Relaxed structures: Ti

Films of Ti with (10-11) faces were cut to different thicknesses. Each has the bulk's composition, and bare surfaces. The in-plane lattice was held at the bulk's, and all atoms relaxed.

The (10-11) surface of Ti (P6/mmm), 6.8 Å film, relaxed in r2SCAN:
9
Lattice="5.3706 -0.0021 0 -1.9409 4.1349 0 0 0 18.3114" pbc="T T F"
Ti 4.183 1.964 6.485
Ti 1.544 0.725 6.964
Ti 2.247 3.577 7.258
Ti 0.292 2.66 8.777
Ti 2.984 1.4 9.156
Ti 0.304 0.143 9.535
Ti 1.78 3.358 11.054
Ti -0.948 2.078 11.347
Ti 1.784 0.837 11.827

The (10-11) surface of Ti (P6/mmm), 6.8 Å film, relaxed in PBEsol:
9
Lattice="5.3121 0 0 -1.9181 4.0865 0 0 0 18.3114" pbc="T T F"
Ti 4.173 1.959 6.531
Ti 1.54 0.723 6.981
Ti 2.238 3.544 7.278
Ti 0.307 2.638 8.78
Ti 2.952 1.385 9.156
Ti 0.284 0.133 9.531
Ti 1.747 3.313 11.033
Ti -0.949 2.048 11.331
Ti 1.73 0.812 11.78

The (10-11) surface of Ti (P6/mmm), 6.8 Å film, relaxed in r2SCAN+rVV10:
9
Lattice="5.3559 -0.0019 0 -1.9354 4.1233 0 0 0 18.3114" pbc="T T F"
Ti 4.177 1.961 6.484
Ti 1.54 0.723 6.964
Ti 2.241 3.568 7.26
Ti 0.293 2.653 8.777
Ti 2.975 1.397 9.156
Ti 0.302 0.142 9.534
Ti 1.774 3.349 11.051
Ti -0.945 2.072 11.347
Ti 1.774 0.833 11.827

The (10-11) surface of Ti (P6/mmm), 11.4 Å film, relaxed in r2SCAN:
15
Lattice="5.3706 -0.0021 0 -1.9409 4.1349 0 0 0 22.8641" pbc="T T F"
Ti 4.176 1.96 6.449
Ti 1.547 0.726 6.943
Ti 2.244 3.576 7.247
Ti 0.296 2.662 8.757
Ti 2.987 1.402 9.097
Ti 0.305 0.143 9.539
Ti 1.788 3.362 11.051
Ti -0.895 2.103 11.432
Ti 1.792 0.841 11.813
Ti 3.275 4.06 13.326
Ti 0.593 2.801 13.768
Ti 3.284 1.542 14.107
Ti 1.336 0.627 15.617
Ti 2.033 3.477 15.921
Ti -0.596 2.243 16.416

The (10-11) surface of Ti (P6/mmm), 11.4 Å film, relaxed in PBEsol:
15
Lattice="5.3121 0 0 -1.9181 4.0865 0 0 0 22.8641" pbc="T T F"
Ti 4.15 1.948 6.506
Ti 1.534 0.72 6.982
Ti 2.23 3.54 7.296
Ti 0.294 2.631 8.78
Ti 2.952 1.385 9.117
Ti 0.299 0.14 9.562
Ti 1.77 3.324 11.052
Ti -0.885 2.078 11.432
Ti 1.772 0.832 11.812
Ti 3.244 4.016 13.302
Ti 0.591 2.771 13.747
Ti 3.249 1.525 14.084
Ti 1.313 0.616 15.568
Ti 2.009 3.436 15.882
Ti -0.607 2.208 16.358

The (10-11) surface of Ti (P6/mmm), 11.4 Å film, relaxed in r2SCAN+rVV10:
15
Lattice="5.3559 -0.0019 0 -1.9354 4.1233 0 0 0 22.8641" pbc="T T F"
Ti 4.17 1.957 6.453
Ti 1.542 0.724 6.949
Ti 2.238 3.566 7.255
Ti 0.296 2.655 8.764
Ti 2.98 1.399 9.102
Ti 0.303 0.142 9.543
Ti 1.783 3.353 11.053
Ti -0.893 2.097 11.432
Ti 1.787 0.839 11.811
Ti 3.268 4.05 13.321
Ti 0.591 2.793 13.762
Ti 3.275 1.537 14.1
Ti 1.332 0.625 15.609
Ti 2.028 3.468 15.915
Ti -0.599 2.235 16.411

The (10-11) surface of Ti (P6/mmm), 15.9 Å film, relaxed in r2SCAN:
21
Lattice="5.3706 -0.0021 0 -1.9409 4.1349 0 0 0 27.4168" pbc="T T F"
Ti 4.181 1.963 6.424
Ti 1.555 0.73 6.916
Ti 2.244 3.576 7.229
Ti 0.295 2.662 8.731
Ti 2.994 1.406 9.07
Ti 0.307 0.144 9.513
Ti 1.79 3.363 11.028
Ti -0.889 2.105 11.406
Ti 1.792 0.841 11.797
Ti 3.28 4.063 13.323
Ti 0.596 2.803 13.708
Ti 3.284 1.541 14.093
Ti 1.342 0.63 15.619
Ti 2.082 3.5 16.01
Ti -0.597 2.243 16.389
Ti 2.826 1.327 17.904
Ti 0.139 0.065 18.346
Ti 0.898 2.944 18.686
Ti 4.319 2.027 20.188
Ti 1.578 0.741 20.501
Ti 2.382 3.641 20.993

The (10-11) surface of Ti (P6/mmm), 15.9 Å film, relaxed in PBEsol:
21
Lattice="5.3121 0 0 -1.9181 4.0865 0 0 0 27.4168" pbc="T T F"
Ti 4.15 1.948 6.507
Ti 1.538 0.722 6.975
Ti 2.228 3.539 7.298
Ti 0.288 2.629 8.778
Ti 2.954 1.386 9.114
Ti 0.3 0.141 9.555
Ti 1.768 3.323 11.049
Ti -0.885 2.078 11.43
Ti 1.771 0.831 11.815
Ti 3.244 4.016 13.325
Ti 0.591 2.771 13.708
Ti 3.25 1.525 14.091
Ti 1.329 0.624 15.602
Ti 2.067 3.463 15.986
Ti -0.586 2.219 16.367
Ti 2.8 1.314 17.862
Ti 0.146 0.069 18.303
Ti 0.894 2.913 18.639
Ti 4.266 2.002 20.119
Ti 1.562 0.733 20.442
Ti 2.344 3.594 20.91

The (10-11) surface of Ti (P6/mmm), 15.9 Å film, relaxed in r2SCAN+rVV10:
21
Lattice="5.3559 -0.0019 0 -1.9354 4.1233 0 0 0 27.4168" pbc="T T F"
Ti 4.175 1.96 6.433
Ti 1.55 0.728 6.927
Ti 2.239 3.567 7.242
Ti 0.295 2.654 8.743
Ti 2.986 1.402 9.081
Ti 0.305 0.143 9.523
Ti 1.785 3.354 11.035
Ti -0.888 2.099 11.412
Ti 1.787 0.839 11.801
Ti 3.271 4.051 13.326
Ti 0.595 2.795 13.708
Ti 3.274 1.537 14.091
Ti 1.339 0.628 15.616
Ti 2.077 3.491 16.004
Ti -0.595 2.237 16.381
Ti 2.82 1.324 17.894
Ti 0.139 0.065 18.336
Ti 0.895 2.936 18.673
Ti 4.307 2.022 20.175
Ti 1.575 0.739 20.49
Ti 2.371 3.629 20.984

The (10-11) surface of Ti (P6/mmm), 20.5 Å film, relaxed in r2SCAN:
27
Lattice="5.3706 -0.0021 0 -1.9409 4.1349 0 0 0 31.9694" pbc="T T F"
Ti 4.186 1.965 6.402
Ti 1.561 0.733 6.893
Ti 2.25 3.579 7.205
Ti 0.3 2.664 8.71
Ti 3 1.408 9.048
Ti 0.313 0.147 9.489
Ti 1.793 3.365 11.007
Ti -0.884 2.108 11.383
Ti 1.796 0.843 11.772
Ti 3.283 4.064 13.3
Ti 0.602 2.805 13.686
Ti 3.285 1.542 14.066
Ti 1.344 0.631 15.6
Ti 2.088 3.503 15.985
Ti -0.597 2.243 16.369
Ti 2.832 1.329 17.903
Ti 0.145 0.068 18.284
Ti 0.894 2.943 18.669
Ti 4.321 2.028 20.197
Ti 1.631 0.766 20.587
Ti 2.383 3.642 20.962
Ti 0.434 2.727 22.48
Ti 3.118 1.463 22.922
Ti 0.447 0.21 23.26
Ti 1.926 3.427 24.764
Ti -0.814 2.141 25.077
Ti 1.932 0.907 25.567

The (10-11) surface of Ti (P6/mmm), 20.5 Å film, relaxed in PBEsol:
27
Lattice="5.3121 0 0 -1.9181 4.0865 0 0 0 31.9694" pbc="T T F"
Ti 4.147 1.947 6.508
Ti 1.535 0.721 6.977
Ti 2.228 3.539 7.298
Ti 0.287 2.628 8.78
Ti 2.953 1.386 9.114
Ti 0.298 0.14 9.557
Ti 1.765 3.322 11.053
Ti -0.885 2.078 11.43
Ti 1.768 0.83 11.814
Ti 3.242 4.015 13.326
Ti 0.592 2.771 13.708
Ti 3.246 1.524 14.086
Ti 1.327 0.623 15.604
Ti 2.067 3.464 15.985
Ti -0.587 2.218 16.366
Ti 2.805 1.317 17.884
Ti 0.147 0.069 18.261
Ti 0.892 2.912 18.644
Ti 4.283 2.011 20.156
Ti 1.624 0.762 20.54
Ti 2.368 3.605 20.916
Ti 0.441 2.701 22.412
Ti 3.098 1.454 22.855
Ti 0.452 0.212 23.19
Ti 1.906 3.388 24.672
Ti -0.795 2.12 24.992
Ti 1.905 0.894 25.461

The (10-11) surface of Ti (P6/mmm), 20.5 Å film, relaxed in r2SCAN+rVV10:
27
Lattice="5.3559 -0.0019 0 -1.9354 4.1233 0 0 0 31.9694" pbc="T T F"
Ti 4.178 1.961 6.419
Ti 1.555 0.73 6.91
Ti 2.244 3.569 7.225
Ti 0.299 2.656 8.728
Ti 2.991 1.404 9.065
Ti 0.31 0.146 9.506
Ti 1.788 3.355 11.02
Ti -0.883 2.101 11.395
Ti 1.791 0.841 11.783
Ti 3.273 4.052 13.307
Ti 0.6 2.797 13.692
Ti 3.276 1.538 14.071
Ti 1.34 0.629 15.601
Ti 2.083 3.493 15.985
Ti -0.595 2.237 16.368
Ti 2.824 1.326 17.898
Ti 0.145 0.068 18.278
Ti 0.892 2.935 18.662
Ti 4.31 2.023 20.187
Ti 1.628 0.764 20.575
Ti 2.378 3.632 20.949
Ti 0.435 2.72 22.463
Ti 3.109 1.46 22.905
Ti 0.445 0.209 23.241
Ti 1.921 3.418 24.745
Ti -0.81 2.136 25.059
Ti 1.922 0.902 25.551
